Relaxed structures: Ba2PtAl2

In Ba2PtAl2, every Pt atom was replaced by Cu or Au. Each began in the structure of Ba2PtAl2, and the atoms and the lattice relaxed within its symmetry.

Ba2PtAl2 (R-3m), relaxed in r2SCAN (our DFT code):
{"group": "R-3m", "cell": {"a": 4.317, "c": 30.798}, "sites": [["Al", "6c", 0, 0, 0.3143], ["Ba", "6c", 0, 0, 0.4298], ["Pt", "3a", 0, 0, 0]]}

Ba2PtAl2 (R-3m), relaxed in PBEsol (our DFT code):
{"group": "R-3m", "cell": {"a": 4.285, "c": 30.35}, "sites": [["Al", "6c", 0, 0, 0.3133], ["Ba", "6c", 0, 0, 0.4292], ["Pt", "3a", 0, 0, 0]]}

Ba2PtAl2 (R-3m), relaxed in r2SCAN+SOC (our DFT code):
{"group": "R-3m", "cell": {"a": 4.311, "c": 30.768}, "sites": [["Al", "6c", 0, 0, 0.3143], ["Ba", "6c", 0, 0, 0.4299], ["Pt", "3a", 0, 0, 0]]}

Ba2PtAl2 (R-3m), relaxed in HSE06 (our DFT code):
{"group": "R-3m", "cell": {"a": 4.34, "c": 30.989}, "sites": [["Al", "6c", 0, 0, 0.3154], ["Ba", "6c", 0, 0, 0.4282], ["Pt", "3a", 0, 0, 0]]}

Ba2PtAl2 (R-3m), relaxed in HSE12 (our DFT code):
{"group": "R-3m", "cell": {"a": 4.348, "c": 30.901}, "sites": [["Al", "6c", 0, 0, 0.3164], ["Ba", "6c", 0, 0, 0.4283], ["Pt", "3a", 0, 0, 0]]}

Ba2PtAl2 (R-3m), relaxed in optB88-vdW (CP2K):
{"group": "R-3m", "cell": {"a": 4.329, "c": 31.012}, "sites": [["Al", "6c", 0, 0, 0.313], ["Ba", "6c", 0, 0, 0.4297], ["Pt", "3a", 0, 0, 0]]}

Ba2CuAl2 (R-3m), relaxed in PBEsol (our DFT code):
{"group": "R-3m", "cell": {"a": 4.227, "c": 30.662}, "sites": [["Al", "6c", 0, 0, 0.3128], ["Ba", "6c", 0, 0, 0.4293], ["Cu", "3a", 0, 0, 0]]}

Ba2CuAl2 (R-3m), relaxed in r2SCAN+SOC (our DFT code):
{"group": "R-3m", "cell": {"a": 4.275, "c": 31.175}, "sites": [["Al", "6c", 0, 0, 0.3137], ["Ba", "6c", 0, 0, 0.4295], ["Cu", "3a", 0, 0, 0]]}

Ba2CuAl2 (R-3m), relaxed in OFR2 (VASP):
{"group": "R-3m", "cell": {"a": 4.246, "c": 30.716}, "sites": [["Al", "6c", 0, 0, 0.313], ["Ba", "6c", 0, 0, 0.4298], ["Cu", "3a", 0, 0, 0]]}

Ba2CuAl2 (R-3m), relaxed in HSE06 (our DFT code):
{"group": "R-3m", "cell": {"a": 4.318, "c": 31.516}, "sites": [["Al", "6c", 0, 0, 0.3134], ["Ba", "6c", 0, 0, 0.4283], ["Cu", "3a", 0, 0, 0]]}

Ba2CuAl2 (R-3m), relaxed in HSE12 (our DFT code):
{"group": "R-3m", "cell": {"a": 4.324, "c": 31.547}, "sites": [["Al", "6c", 0, 0, 0.3134], ["Ba", "6c", 0, 0, 0.4283], ["Cu", "3a", 0, 0, 0]]}

Ba2CuAl2 (R-3m), relaxed in optB88-vdW (CP2K):
{"group": "R-3m", "cell": {"a": 4.287, "c": 31.375}, "sites": [["Al", "6c", 0, 0, 0.3125], ["Ba", "6c", 0, 0, 0.4299], ["Cu", "3a", 0, 0, 0]]}

Ba2AuAl2 (R-3m), relaxed in PBEsol (our DFT code):
{"group": "R-3m", "cell": {"a": 4.357, "c": 30.755}, "sites": [["Al", "6c", 0, 0, 0.3105], ["Au", "3a", 0, 0, 0], ["Ba", "6c", 0, 0, 0.4283]]}

Ba2AuAl2 (R-3m), relaxed in r2SCAN+SOC (our DFT code):
{"group": "R-3m", "cell": {"a": 4.389, "c": 31.255}, "sites": [["Al", "6c", 0, 0, 0.3117], ["Au", "3a", 0, 0, 0], ["Ba", "6c", 0, 0, 0.4283]]}

Ba2AuAl2 (R-3m), relaxed in HSE06 (our DFT code):
{"group": "R-3m", "cell": {"a": 4.413, "c": 31.605}, "sites": [["Al", "6c", 0, 0, 0.3115], ["Au", "3a", 0, 0, 0], ["Ba", "6c", 0, 0, 0.4271]]}

Ba2AuAl2 (R-3m), relaxed in HSE12 (our DFT code):
{"group": "R-3m", "cell": {"a": 4.415, "c": 31.649}, "sites": [["Al", "6c", 0, 0, 0.3116], ["Au", "3a", 0, 0, 0], ["Ba", "6c", 0, 0, 0.427]]}

Ba2AuAl2 (R-3m), relaxed in optB88-vdW (CP2K):
{"group": "R-3m", "cell": {"a": 4.381, "c": 31.568}, "sites": [["Al", "6c", 0, 0, 0.3092], ["Au", "3a", 0, 0, 0], ["Ba", "6c", 0, 0, 0.4297]]}
